Relaxed structures from a DFT study of As on Nb's site in LiNbO3 (R3c)

They can include metastable forms and reference structures, such as a clean host or a free molecule. Learned potentials proposed many of the starting structures, and made any amorphous part.

A periodic cell (AsLi16Nb15O48), relaxed in r2SCAN:
80
Lattice="-5.1376 -8.8986 0 -10.2753 0 0 -5.1376 -2.9662 -9.2559" pbc="T T T"
Li -15.417 -11.846 -9.245
Li -5.153 -2.974 -9.231
Nb -18.014 -10.398 -8.532
Nb -12.815 -10.387 -8.536
Nb -15.418 -5.901 -8.533
Nb -10.276 -5.931 -8.537
O -14.5 -10.574 -7.673
O -17.319 -8.851 -7.67
O -12.165 -8.837 -7.681
O -14.429 -7.273 -7.665
O -9.303 -7.305 -7.654
O -11.957 -6.102 -7.661
O -6.821 -6.122 -7.692
O -9.576 -4.401 -7.655
O -11.843 -2.841 -7.687
O -14.821 -4.324 -7.559
O -6.613 -2.796 -7.559
O -9.388 -10.658 -7.547
Li -10.281 -8.952 -6.889
Li -15.416 -8.905 -6.942
Li -12.899 -4.396 -6.897
Li -7.653 -4.431 -6.906
As -5.143 -2.965 -6.291
Nb -12.853 -7.415 -6.237
Nb -7.706 -7.416 -6.238
Nb -10.278 -2.963 -6.238
O -10.889 -10.426 -5.41
O -16.109 -10.321 -5.372
O -13.837 -8.792 -5.37
O -16.304 -7.587 -5.361
O -11.175 -7.632 -5.364
O -8.36 -5.855 -5.373
O -11.306 -4.311 -5.376
O -6.084 -4.217 -5.42
O -13.86 -3.161 -5.422
O -8.686 -8.774 -5.345
O -13.543 -5.897 -5.341
O -8.615 -3.128 -5.338
Li -12.788 -10.398 -4.693
Li -5.157 -5.869 -4.687
Li -12.892 -1.529 -4.692
Li -10.275 -5.937 -4.614
Nb -10.274 -8.948 -3.953
Nb -12.893 -4.425 -3.956
Nb -7.665 -4.417 -3.955
Nb -15.414 -8.898 -3.92
O -11.963 -9.099 -3.074
O -6.693 -5.806 -3.078
O -9.338 -4.641 -3.05
O -12.182 -2.889 -3.08
O -6.813 -9.07 -3.034
O -14.72 -7.371 -3.029
O -9.621 -7.391 -3.047
O -11.864 -5.763 -3.045
O -4.253 -4.63 -3.023
O -7.019 -2.906 -3.017
O -9.299 -1.366 -3.029
O -4.151 -1.367 -3.016
Li -12.835 -7.407 -2.333
Li -7.722 -7.405 -2.336
Li -10.278 -2.985 -2.316
Li -5.141 -2.972 -2.298
Nb -10.28 -5.935 -1.619
Nb -5.154 -5.932 -1.615
Nb -7.706 -1.47 -1.612
Nb -2.569 -1.489 -1.611
O -8.367 -8.865 -0.684
O -13.54 -8.835 -0.714
O -11.29 -7.276 -0.723
O -6.138 -7.307 -0.725
O -13.774 -6.126 -0.685
O -8.607 -6.139 -0.717
O -10.931 -4.381 -0.722
O -5.833 -4.395 -0.727
O -3.557 -2.854 -0.726
O -8.697 -2.811 -0.685
O -11.163 -1.662 -0.719
O -6.037 -1.653 -0.719
Li -12.83 -4.459 0.001
Li -7.724 -4.446 -0.004

A periodic cell (AsLi16Nb15O48, charge +2), relaxed in r2SCAN:
80
Lattice="-5.1376 -8.8986 0 -10.2753 0 0 -5.1376 -2.9662 -9.2559" pbc="T T T"
Li -7.729 -7.406 -9.208
Li -12.835 -7.332 -9.218
Li -10.193 -3.055 -9.231
Nb -17.738 -10.358 -8.674
Nb -12.854 -10.314 -8.549
Nb -10.273 -5.953 -8.537
Nb -15.455 -5.894 -8.528
O -17.259 -8.844 -7.655
O -11.971 -6.1 -7.672
O -6.861 -6.131 -7.7
O -9.606 -4.406 -7.651
O -11.801 -2.863 -7.684
O -14.482 -10.564 -7.648
O -12.165 -8.826 -7.637
O -9.302 -7.318 -7.649
O -14.432 -7.24 -7.647
O -14.945 -4.303 -7.565
O -6.688 -2.846 -7.589
O -9.163 -10.675 -7.337
Li -12.93 -4.383 -6.996
Li -15.383 -8.869 -6.874
Li -7.788 -4.518 -6.944
Li -10.283 -8.899 -6.822
As -5.457 -2.994 -6.332
Nb -12.861 -7.358 -6.232
Nb -7.698 -7.427 -6.23
Nb -10.294 -2.975 -6.215
O -13.937 -2.614 -6.094
O -11.036 -10.442 -5.443
O -16.086 -10.314 -5.365
O -13.853 -8.719 -5.357
O -8.347 -5.853 -5.367
O -13.527 -5.745 -5.372
O -8.729 -8.753 -5.348
O -16.311 -7.579 -5.339
O -11.199 -7.613 -5.341
O -11.342 -4.298 -5.316
O -6.05 -4.266 -5.339
O -8.613 -3.167 -5.338
Li -12.864 -10.37 -4.651
Li -10.198 -5.984 -4.699
Li -7.701 -10.314 -4.641
Li -5.119 -5.894 -4.634
Nb -15.41 -8.891 -3.912
Nb -10.282 -8.936 -3.933
Nb -7.679 -4.434 -3.933
Nb -12.773 -4.601 -3.823
O -11.964 -9.122 -3.062
O -6.822 -9.101 -3.057
O -12.215 -2.931 -3.126
O -4.155 -1.406 -3.07
O -14.726 -7.35 -3.021
O -9.604 -7.411 -3.028
O -6.705 -5.803 -3.038
O -9.403 -4.661 -3.049
O -4.222 -4.632 -3.037
O -7.052 -2.935 -2.995
O -9.284 -1.35 -3.029
O -11.874 -5.933 -2.925
Li -7.68 -7.468 -2.363
Li -12.886 -7.529 -2.341
Li -5.142 -2.993 -2.301
Li -10.295 -2.912 -2.329
Nb -10.175 -5.88 -1.625
Nb -5.148 -5.944 -1.59
Nb -7.701 -1.485 -1.59
Nb -2.601 -1.502 -1.628
O -11.179 -1.722 -0.775
O -8.339 -8.855 -0.701
O -13.512 -8.828 -0.691
O -11.148 -7.339 -0.701
O -6.098 -7.315 -0.682
O -8.536 -6.092 -0.699
O -10.95 -4.444 -0.701
O -5.826 -4.404 -0.722
O -3.573 -2.858 -0.725
O -8.725 -2.806 -0.674
O -6.03 -1.675 -0.722
O -13.769 -6.163 -0.614
Li -10.288 -0.067 -0.108

A periodic cell (AsLi16Nb15O48, charge +2, atomic moments summing to 1.7 μB), relaxed in r2SCAN:
80
Lattice="-5.1376 -8.8986 0 -10.2753 0 0 -5.1376 -2.9662 -9.2559" pbc="T T T"
Li -12.828 -7.383 -9.239
Li -7.736 -7.416 -9.238
Li -10.259 -2.989 -9.235
Nb -17.983 -10.395 -8.553
Nb -12.832 -10.372 -8.552
Nb -15.426 -5.924 -8.554
Nb -10.272 -5.93 -8.549
O -14.497 -10.584 -7.657
O -17.324 -8.852 -7.656
O -12.149 -8.867 -7.656
O -14.422 -7.265 -7.652
O -9.266 -7.276 -7.653
O -11.943 -6.145 -7.658
O -6.799 -6.089 -7.66
O -9.621 -4.388 -7.653
O -11.885 -2.843 -7.652
O -9.435 -10.629 -7.586
O -14.765 -4.307 -7.588
O -6.627 -2.854 -7.589
Li -10.248 -8.853 -6.955
Li -12.812 -4.498 -6.957
Li -7.759 -4.445 -6.955
Li -15.415 -8.902 -6.908
As -5.139 -2.966 -6.547
Nb -12.86 -7.431 -6.23
Nb -7.684 -7.416 -6.232
Nb -10.283 -2.946 -6.23
O -10.895 -10.562 -5.42
O -16.114 -10.314 -5.365
O -13.841 -8.8 -5.365
O -11.163 -7.698 -5.364
O -16.292 -7.586 -5.358
O -8.307 -5.815 -5.373
O -11.361 -4.292 -5.372
O -5.96 -4.159 -5.422
O -13.959 -3.082 -5.426
O -8.703 -8.754 -5.341
O -13.506 -5.888 -5.339
O -8.62 -3.157 -5.337
Li -10.272 -5.927 -4.67
Li -7.731 -10.37 -4.637
Li -15.39 -5.908 -4.632
Li -7.699 -1.51 -4.638
Nb -15.409 -8.896 -3.908
Nb -10.233 -8.872 -3.896
Nb -12.837 -4.498 -3.896
Nb -7.754 -4.428 -3.896
O -11.937 -9.111 -3.088
O -6.703 -5.787 -3.08
O -12.189 -2.912 -3.08
O -6.815 -9.083 -3.038
O -14.729 -7.362 -3.031
O -9.586 -7.351 -2.998
O -11.85 -5.82 -2.994
O -9.396 -4.631 -3.005
O -4.246 -4.627 -3.044
O -7.022 -2.916 -3.034
O -9.289 -1.363 -3.029
O -4.153 -1.367 -3.036
Li -12.862 -7.451 -2.324
Li -7.667 -7.417 -2.33
Li -5.136 -2.969 -2.31
Li -10.297 -2.937 -2.328
Nb -10.278 -5.934 -1.551
Nb -5.146 -5.917 -1.619
Nb -7.689 -1.48 -1.619
Nb -2.58 -1.492 -1.614
O -8.366 -8.861 -0.686
O -13.513 -8.824 -0.737
O -11.271 -7.292 -0.677
O -6.148 -7.292 -0.735
O -13.775 -6.124 -0.676
O -8.602 -6.116 -0.674
O -10.951 -4.385 -0.681
O -5.827 -4.391 -0.729
O -3.563 -2.852 -0.728
O -8.694 -2.805 -0.678
O -11.169 -1.674 -0.727
O -6.031 -1.658 -0.72
Li -15.413 -8.898 -0.15

A periodic cell (AsLi16Nb15O48, charge +4), relaxed in r2SCAN:
80
Lattice="-5.1376 -8.8986 0 -10.2753 0 0 -5.1376 -2.9662 -9.2559" pbc="T T T"
Li -7.788 -7.486 -9.212
Li -12.795 -7.33 -9.218
Li -10.215 -3.062 -9.189
Nb -15.462 -6.111 -8.678
Nb -17.897 -10.421 -8.595
Nb -12.87 -10.296 -8.615
Nb -10.241 -5.973 -8.572
O -14.572 -4.429 -7.766
O -14.481 -10.615 -7.654
O -14.391 -7.321 -7.666
O -11.92 -6.238 -7.665
O -6.741 -3.02 -7.738
O -12.094 -8.966 -7.566
O -17.345 -8.869 -7.643
O -9.235 -7.274 -7.606
O -6.736 -6.037 -7.619
O -9.672 -4.419 -7.622
O -11.892 -2.864 -7.602
O -9.402 -10.641 -7.425
As -5.173 -3.134 -7.17
Li -12.698 -4.592 -7.061
Li -7.856 -4.524 -6.984
Li -15.397 -8.926 -6.927
Li -10.212 -8.886 -6.827
Nb -12.855 -7.427 -6.237
Nb -7.654 -7.423 -6.213
Nb -10.276 -2.949 -6.216
O -5.442 -3.742 -5.5
O -16.114 -10.324 -5.354
O -13.804 -8.822 -5.36
O -16.241 -7.577 -5.363
O -13.485 -5.84 -5.355
O -8.249 -5.773 -5.365
O -8.668 -8.687 -5.263
O -11.161 -7.655 -5.327
O -11.352 -4.306 -5.343
O -8.588 -3.186 -5.338
O -10.898 -10.372 -5.172
Li -10.223 -5.945 -5.101
O -4.946 -2.59 -4.7
Li -7.701 -1.542 -4.589
Li -7.655 -10.225 -4.471
Li -15.336 -5.959 -4.543
Nb -15.371 -8.898 -3.97
Nb -10.284 -8.775 -3.82
Nb -12.74 -4.623 -3.827
Nb -7.878 -4.432 -3.829
O -6.696 -5.73 -3.103
O -4.221 -4.674 -3.083
O -12.268 -2.929 -3.136
O -7.065 -2.885 -3.063
O -6.733 -9.127 -2.99
O -14.758 -7.379 -3
O -9.481 -7.255 -2.962
O -9.271 -1.31 -2.98
O -4.13 -1.243 -2.98
O -11.92 -9.013 -2.941
O -11.87 -5.947 -2.891
O -9.487 -4.556 -2.925
Li -5.136 -2.971 -2.474
Li -7.572 -7.441 -2.425
Li -10.36 -2.854 -2.381
Li -12.944 -7.501 -2.265
Nb -10.234 -6.016 -1.576
Nb -5.144 -5.894 -1.612
Nb -7.671 -1.521 -1.581
Nb -2.609 -1.507 -1.584
Li -15.433 -8.938 -1.112
O -6.171 -7.291 -0.777
O -11.155 -1.746 -0.791
O -8.376 -8.87 -0.684
O -13.522 -8.841 -0.694
O -13.79 -6.169 -0.652
O -11.03 -4.477 -0.676
O -5.841 -4.39 -0.729
O -8.685 -2.864 -0.706
O -3.554 -2.907 -0.713
O -6.017 -1.677 -0.69
O -11.204 -7.339 -0.602
O -8.581 -6.037 -0.62

A periodic cell (AsLi16Nb15O48, charge -2), relaxed in r2SCAN:
80
Lattice="-5.1376 -8.8986 0 -10.2753 0 0 -5.1376 -2.9662 -9.2559" pbc="T T T"
Li -5.149 -2.972 -9.038
Nb -17.991 -10.354 -8.565
Nb -12.872 -10.396 -8.566
Nb -15.383 -5.947 -8.564
Nb -10.274 -5.93 -8.547
O -9.358 -10.38 -7.783
O -14.6 -4.498 -7.79
O -6.873 -2.911 -7.807
O -14.57 -10.543 -7.693
O -17.259 -8.805 -7.695
O -12.159 -8.848 -7.671
O -14.413 -7.349 -7.69
O -9.291 -7.295 -7.664
O -11.95 -6.109 -7.672
O -6.807 -6.106 -7.673
O -9.587 -4.396 -7.669
O -11.858 -2.84 -7.668
Li -15.416 -8.903 -6.957
Li -10.322 -8.949 -6.906
Li -7.635 -4.457 -6.917
Li -12.869 -4.394 -6.915
Nb -12.845 -7.423 -6.252
Nb -7.699 -7.414 -6.257
Nb -10.284 -2.963 -6.254
As -5.134 -2.97 -6.105
O -16.105 -10.321 -5.356
O -13.835 -8.791 -5.355
O -8.672 -8.78 -5.355
O -16.298 -7.591 -5.353
O -11.174 -7.603 -5.378
O -13.541 -5.891 -5.362
O -8.375 -5.871 -5.379
O -11.271 -4.325 -5.377
O -8.605 -3.125 -5.361
O -10.97 -10.327 -5.293
O -6.103 -4.333 -5.282
O -13.74 -3.127 -5.294
Li -12.826 -10.382 -4.651
Li -10.269 -5.939 -4.603
Li -5.145 -5.918 -4.644
Li -12.85 -1.5 -4.641
Nb -10.284 -8.962 -3.944
Nb -15.412 -8.896 -3.931
Nb -12.888 -4.409 -3.943
Nb -7.648 -4.425 -3.95
O -6.815 -9.076 -3.053
O -14.723 -7.361 -3.051
O -9.608 -7.353 -3.109
O -11.85 -5.799 -3.095
O -9.366 -4.631 -3.096
O -11.953 -9.063 -3.017
O -6.717 -5.82 -3.024
O -4.257 -4.626 -3.032
O -12.15 -2.905 -3.028
O -7.009 -2.894 -3.03
O -9.287 -1.365 -3.048
O -4.143 -1.381 -3.028
Li -12.819 -7.382 -2.319
Li -7.748 -7.407 -2.326
Li -10.261 -3.006 -2.322
Li -5.137 -2.971 -2.283
Nb -10.278 -5.936 -1.678
Nb -5.144 -5.951 -1.603
Nb -7.72 -1.472 -1.605
Nb -2.553 -1.474 -1.597
O -8.445 -8.828 -0.802
O -11.265 -7.294 -0.785
O -13.703 -6.08 -0.796
O -8.6 -6.119 -0.79
O -10.955 -4.387 -0.795
O -8.68 -2.891 -0.791
O -13.54 -8.843 -0.725
O -6.123 -7.309 -0.734
O -5.818 -4.396 -0.726
O -3.556 -2.846 -0.724
O -6.036 -1.662 -0.72
O -11.161 -1.648 -0.731
Li -10.308 -8.874 -0.016
Li -7.71 -4.485 -0.017
Li -12.806 -4.443 -0.018

A periodic cell (AsLi16Nb15O48, charge -1, atomic moments summing to 0.9 μB), relaxed in r2SCAN:
80
Lattice="-5.1376 -8.8986 0 -10.2753 0 0 -5.1376 -2.9662 -9.2559" pbc="T T T"
Li -5.148 -2.969 -9.12
Nb -18.005 -10.379 -8.54
Nb -12.84 -10.392 -8.538
Nb -15.404 -5.918 -8.539
Nb -10.277 -5.929 -8.542
O -14.538 -10.56 -7.678
O -9.362 -10.52 -7.663
O -17.291 -8.828 -7.677
O -12.162 -8.831 -7.672
O -14.42 -7.309 -7.672
O -9.302 -7.3 -7.653
O -11.953 -6.101 -7.66
O -6.824 -6.121 -7.674
O -14.717 -4.423 -7.668
O -9.582 -4.401 -7.658
O -11.846 -2.847 -7.669
O -6.754 -2.845 -7.674
Li -10.303 -8.96 -6.904
Li -15.417 -8.902 -6.947
Li -12.89 -4.398 -6.907
Li -7.643 -4.441 -6.91
Nb -12.854 -7.422 -6.245
Nb -7.7 -7.415 -6.247
Nb -10.284 -2.956 -6.246
As -5.142 -2.967 -6.133
O -10.921 -10.397 -5.352
O -16.107 -10.321 -5.359
O -13.839 -8.789 -5.358
O -16.304 -7.59 -5.352
O -11.179 -7.625 -5.363
O -8.363 -5.862 -5.369
O -11.294 -4.312 -5.367
O -13.825 -3.144 -5.351
O -8.687 -8.776 -5.347
O -13.537 -5.888 -5.349
O -6.085 -4.256 -5.349
O -8.613 -3.134 -5.345
Li -12.811 -10.392 -4.666
Li -5.15 -5.895 -4.66
Li -2.596 -1.51 -4.661
Li -10.277 -5.938 -4.607
Nb -15.415 -8.896 -3.919
Nb -10.268 -8.939 -3.937
Nb -12.885 -4.432 -3.937
Nb -7.68 -4.42 -3.939
O -11.954 -9.092 -3.058
O -9.613 -7.368 -3.074
O -11.859 -5.786 -3.064
O -6.702 -5.806 -3.058
O -9.36 -4.634 -3.068
O -12.175 -2.897 -3.062
O -6.815 -9.073 -3.039
O -14.724 -7.365 -3.036
O -4.255 -4.627 -3.026
O -7.018 -2.904 -3.023
O -9.296 -1.364 -3.032
O -4.15 -1.371 -3.021
Li -12.824 -7.401 -2.318
Li -7.733 -7.401 -2.317
Li -10.279 -2.996 -2.317
Li -5.141 -2.968 -2.286
Nb -10.281 -5.936 -1.628
Nb -5.149 -5.939 -1.602
Nb -7.714 -1.47 -1.606
Nb -2.563 -1.481 -1.601
O -11.276 -7.291 -0.759
O -8.603 -6.125 -0.757
O -10.95 -4.384 -0.764
O -13.541 -8.841 -0.72
O -8.403 -8.847 -0.738
O -6.129 -7.305 -0.724
O -13.742 -6.103 -0.733
O -5.827 -4.395 -0.725
O -8.69 -2.848 -0.732
O -3.561 -2.849 -0.725
O -11.168 -1.653 -0.717
O -6.039 -1.659 -0.717
Li -10.289 -8.877 0
Li -12.821 -4.453 -0.003
Li -7.72 -4.466 -0.001

A periodic cell (AsLi16Nb15O48, charge +1, atomic moments summing to 0.8 μB), relaxed in r2SCAN:
80
Lattice="-5.1376 -8.8986 0 -10.2753 0 0 -5.1376 -2.9662 -9.2559" pbc="T T T"
Li -12.843 -7.386 -9.251
Li -7.725 -7.424 -9.244
Li -10.272 -2.961 -9.242
Nb -18.012 -10.396 -8.534
Nb -12.827 -10.372 -8.545
Nb -15.433 -5.914 -8.546
Nb -10.272 -5.924 -8.54
O -14.497 -10.569 -7.661
O -17.33 -8.851 -7.661
O -12.161 -8.838 -7.671
O -14.433 -7.264 -7.655
O -9.292 -7.293 -7.657
O -11.952 -6.113 -7.657
O -6.821 -6.111 -7.68
O -9.59 -4.39 -7.654
O -11.853 -2.839 -7.68
O -14.797 -4.326 -7.569
O -6.617 -2.804 -7.556
O -9.412 -10.663 -7.546
Li -15.429 -8.9 -6.917
Li -10.263 -8.907 -6.925
Li -12.841 -4.443 -6.932
Li -7.689 -4.44 -6.905
As -5.14 -3.017 -6.378
Nb -12.867 -7.419 -6.242
Nb -7.706 -7.413 -6.233
Nb -10.28 -2.949 -6.234
O -10.888 -10.498 -5.403
O -16.112 -10.312 -5.368
O -13.842 -8.791 -5.366
O -11.173 -7.676 -5.367
O -16.306 -7.584 -5.36
O -8.362 -5.847 -5.371
O -11.331 -4.298 -5.377
O -6.075 -4.215 -5.432
O -13.891 -3.133 -5.42
O -8.703 -8.77 -5.339
O -13.524 -5.889 -5.336
O -8.622 -3.131 -5.333
Li -5.151 -5.881 -4.667
Li -7.679 -1.5 -4.664
Li -2.603 -1.502 -4.681
Li -10.275 -5.925 -4.631
Nb -15.418 -8.891 -3.913
Nb -10.246 -8.882 -3.908
Nb -12.874 -4.444 -3.93
Nb -7.684 -4.42 -3.943
O -11.95 -9.102 -3.081
O -6.698 -5.798 -3.074
O -12.186 -2.891 -3.077
O -6.823 -9.071 -3.037
O -14.729 -7.359 -3.032
O -9.601 -7.361 -3.018
O -11.86 -5.777 -3.027
O -9.351 -4.637 -3.037
O -4.254 -4.623 -3.028
O -7.027 -2.903 -3.017
O -9.3 -1.357 -3.025
O -4.162 -1.363 -3.022
Li -12.849 -7.416 -2.322
Li -7.691 -7.406 -2.327
Li -10.278 -2.961 -2.334
Li -5.145 -2.967 -2.292
Nb -10.283 -5.917 -1.59
Nb -5.153 -5.923 -1.611
Nb -7.703 -1.471 -1.61
Nb -2.572 -1.485 -1.611
O -8.369 -8.855 -0.683
O -13.528 -8.82 -0.726
O -11.282 -7.268 -0.702
O -6.144 -7.298 -0.725
O -13.779 -6.124 -0.679
O -8.609 -6.12 -0.693
O -10.95 -4.372 -0.708
O -5.83 -4.387 -0.726
O -8.704 -2.801 -0.68
O -3.56 -2.845 -0.725
O -11.168 -1.654 -0.713
O -6.037 -1.651 -0.717
Li -15.414 -8.89 -0.039

A periodic cell (AsLi16Nb15O48, charge +3, atomic moments summing to 0.9 μB), relaxed in r2SCAN:
80
Lattice="-5.1376 -8.8986 0 -10.2753 0 0 -5.1376 -2.9662 -9.2559" pbc="T T T"
Li -7.756 -7.485 -9.215
Li -12.78 -7.331 -9.238
Li -10.249 -3.008 -9.213
Nb -12.865 -10.308 -8.577
Nb -15.443 -6.077 -8.637
Nb -10.232 -5.951 -8.566
Nb -18.053 -10.449 -8.528
O -14.509 -10.582 -7.663
O -14.396 -7.309 -7.659
O -9.259 -7.305 -7.654
O -11.919 -6.227 -7.679
O -6.782 -6.139 -7.682
O -6.739 -2.965 -7.706
O -9.527 -10.787 -7.618
O -17.385 -8.91 -7.639
O -14.623 -4.462 -7.617
O -9.655 -4.405 -7.639
O -11.917 -2.867 -7.629
O -12.097 -8.947 -7.547
Li -10.213 -8.905 -6.958
Li -12.711 -4.587 -7.045
Li -15.427 -8.908 -6.911
Li -7.808 -4.527 -6.922
As -5.314 -3.302 -6.818
Nb -12.823 -7.411 -6.211
Nb -7.69 -7.431 -6.221
Nb -10.299 -2.922 -6.233
O -6.085 -4.286 -5.598
O -16.113 -10.304 -5.356
O -13.817 -8.783 -5.358
O -16.287 -7.591 -5.361
O -13.479 -5.819 -5.356
O -8.357 -5.849 -5.387
O -11.387 -4.271 -5.352
O -8.711 -8.746 -5.293
O -11.156 -7.632 -5.287
O -8.639 -3.145 -5.347
O -4.597 -2.395 -5.283
O -10.754 -10.43 -5.178
Li -10.219 -5.879 -4.773
Li -5.137 -5.836 -4.721
Li -7.645 -10.242 -4.471
Li -7.805 -1.504 -4.546
Nb -7.721 -4.424 -3.951
Nb -15.376 -8.863 -3.924
Nb -10.201 -8.76 -3.792
Nb -12.739 -4.594 -3.824
O -6.658 -5.766 -3.124
O -4.215 -4.615 -3.094
O -12.217 -2.918 -3.111
O -6.995 -2.871 -3.1
O -11.9 -9.06 -3.036
O -6.756 -9.095 -3.003
O -14.699 -7.358 -3.013
O -9.341 -4.618 -3.015
O -9.249 -1.339 -3.044
O -4.119 -1.289 -2.971
O -9.451 -7.279 -2.919
O -11.81 -5.916 -2.937
Li -7.554 -7.407 -2.354
Li -5.105 -2.953 -2.373
Li -10.273 -2.92 -2.4
Li -12.877 -7.494 -2.245
Nb -5.138 -5.886 -1.645
Nb -7.659 -1.524 -1.62
Nb -2.565 -1.492 -1.575
Nb -10.228 -5.989 -1.534
O -13.477 -8.837 -0.762
O -6.175 -7.246 -0.771
O -5.816 -4.368 -0.76
O -8.356 -8.865 -0.671
O -13.789 -6.157 -0.671
O -10.984 -4.412 -0.729
O -3.532 -2.881 -0.711
O -8.671 -2.84 -0.706
O -11.132 -1.696 -0.736
O -6.012 -1.667 -0.712
O -11.233 -7.279 -0.617
O -8.569 -6.04 -0.6
Li -15.409 -8.871 -0.532

A periodic cell (AsLi16Nb15O48, charge +4), relaxed in r2SCAN:
80
Lattice="-5.1376 -8.8986 0 -10.2753 0 0 -5.1376 -2.9662 -9.2559" pbc="T T T"
Li -7.73 -7.401 -9.191
Li -10.339 -3.009 -9.144
Nb -12.929 -10.031 -8.751
O -7.357 -3.548 -8.815
Nb -18.003 -10.384 -8.493
Nb -10.282 -5.966 -8.514
Nb -15.406 -5.895 -8.425
O -14.368 -10.614 -7.674
O -12.001 -6.126 -7.677
O -6.849 -6.118 -7.673
O -17.329 -8.852 -7.619
O -12.104 -8.838 -7.588
O -14.448 -7.256 -7.603
O -9.317 -7.32 -7.624
O -9.644 -4.417 -7.636
O -11.827 -2.808 -7.646
O -9.457 -10.731 -7.543
O -14.865 -4.276 -7.468
Li -12.782 -4.419 -6.975
Li -10.243 -9.02 -6.894
Li -15.438 -8.914 -6.864
Li -7.789 -4.566 -6.865
Nb -12.818 -7.428 -6.226
Nb -7.705 -7.41 -6.228
Nb -10.236 -2.971 -6.214
As -4.939 -2.972 -6.116
O -10.881 -10.458 -5.454
O -16.038 -10.298 -5.386
O -8.329 -5.835 -5.366
O -6.023 -4.165 -5.414
O -8.554 -3.145 -5.357
O -8.711 -8.758 -5.297
O -13.817 -8.749 -5.344
O -16.323 -7.6 -5.329
O -11.158 -7.575 -5.283
O -13.542 -5.86 -5.332
O -11.259 -4.308 -5.327
O -13.687 -3.095 -5.334
Li -17.91 -10.315 -4.936
Li -12.764 -10.403 -4.727
Li -5.224 -5.897 -4.687
Li -10.193 -5.846 -4.678
Nb -10.291 -8.824 -3.954
Nb -12.901 -4.548 -4.01
Nb -15.408 -8.886 -3.903
Nb -7.663 -4.405 -3.938
O -11.961 -9.102 -3.08
O -6.639 -5.777 -3.099
O -9.339 -4.7 -3.057
O -6.838 -9.135 -3.035
O -14.74 -7.356 -3.002
O -11.864 -5.832 -3.006
O -4.198 -4.587 -2.991
O -12.028 -2.987 -3.005
O -7.082 -2.908 -2.957
O -9.307 -1.351 -3.021
O -4.217 -1.428 -3
O -9.587 -7.444 -2.905
Li -7.633 -7.39 -2.642
Li -10.1 -3.023 -2.469
Li -12.895 -7.442 -2.284
Li -5.268 -3.014 -2.241
Nb -2.685 -1.738 -1.955
Nb -5.132 -5.914 -1.6
Nb -10.432 -5.839 -1.628
Nb -7.702 -1.406 -1.623
O -13.48 -8.741 -0.733
O -6.166 -7.29 -0.685
O -8.623 -5.92 -0.692
O -5.85 -4.385 -0.732
O -10.97 -4.284 -0.703
O -3.566 -2.855 -0.723
O -8.903 -2.628 -0.67
O -6.085 -1.685 -0.696
O -8.337 -8.98 -0.56
O -11.238 -7.221 -0.632
O -13.787 -6.109 -0.64
O -1.187 -1.236 -0.401
Li -7.72 -4.154 -0.108
Li -15.273 -8.746 -0.04

A periodic cell (AsLi16Nb15O48, charge +3, atomic moments summing to 0.9 μB), relaxed in r2SCAN:
80
Lattice="-5.1376 -8.8986 0 -10.2753 0 0 -5.1376 -2.9662 -9.2559" pbc="T T T"
Li -7.741 -7.405 -9.201
Li -12.824 -7.319 -9.212
Li -10.162 -3.091 -9.224
Nb -17.634 -10.328 -8.74
Nb -12.881 -10.3 -8.565
Nb -10.274 -5.968 -8.543
Nb -15.471 -5.894 -8.519
O -14.5 -10.556 -7.652
O -17.241 -8.83 -7.667
O -11.966 -6.133 -7.669
O -6.86 -6.119 -7.673
O -9.644 -4.407 -7.651
O -11.818 -2.853 -7.686
O -12.181 -8.839 -7.624
O -9.293 -7.321 -7.648
O -14.443 -7.213 -7.623
O -6.784 -2.909 -7.596
O -14.955 -4.243 -7.512
O -9.129 -10.585 -7.41
Li -12.85 -4.454 -7.061
Li -15.382 -8.869 -6.852
Li -7.877 -4.559 -6.949
Li -10.342 -8.843 -6.824
As -5.611 -3.09 -6.345
O -14.019 -2.464 -6.307
Nb -12.866 -7.36 -6.216
Nb -7.706 -7.44 -6.218
Nb -10.303 -2.967 -6.213
O -11.04 -10.518 -5.484
O -16.086 -10.311 -5.352
O -8.74 -8.792 -5.363
O -8.368 -5.878 -5.351
O -13.519 -5.755 -5.355
O -13.854 -8.728 -5.35
O -16.32 -7.59 -5.329
O -11.197 -7.638 -5.336
O -11.373 -4.284 -5.328
O -6.075 -4.343 -5.308
O -8.621 -3.188 -5.339
Li -10.229 -5.964 -4.751
Li -12.87 -10.38 -4.63
Li -7.633 -10.269 -4.55
Li -15.382 -5.93 -4.598
Nb -15.404 -8.891 -3.902
Nb -10.249 -8.905 -3.911
Nb -7.688 -4.456 -3.91
Nb -12.761 -4.611 -3.798
O -11.941 -9.135 -3.071
O -9.424 -4.632 -3.05
O -12.206 -2.931 -3.112
O -4.138 -1.411 -3.076
O -6.811 -9.106 -3.042
O -9.57 -7.401 -3.023
O -14.731 -7.342 -3.021
O -6.716 -5.808 -3.007
O -4.22 -4.637 -3.033
O -7.063 -2.946 -2.99
O -9.273 -1.339 -3.011
O -11.855 -5.94 -2.907
Li -12.887 -7.54 -2.398
Li -7.657 -7.472 -2.346
Li -5.141 -2.997 -2.317
Li -10.304 -2.877 -2.338
Nb -5.127 -5.952 -1.569
Nb -10.151 -5.83 -1.646
Nb -7.69 -1.479 -1.582
Nb -2.601 -1.504 -1.617
O -11.176 -1.721 -0.755
O -13.48 -8.805 -0.683
O -8.337 -8.85 -0.709
O -11.062 -7.36 -0.736
O -8.531 -6.069 -0.698
O -10.939 -4.434 -0.665
O -5.822 -4.408 -0.721
O -3.568 -2.862 -0.716
O -6.021 -1.683 -0.722
O -6.084 -7.312 -0.65
O -13.734 -6.156 -0.627
O -8.72 -2.771 -0.631
Li -10.263 -0.061 -0.176
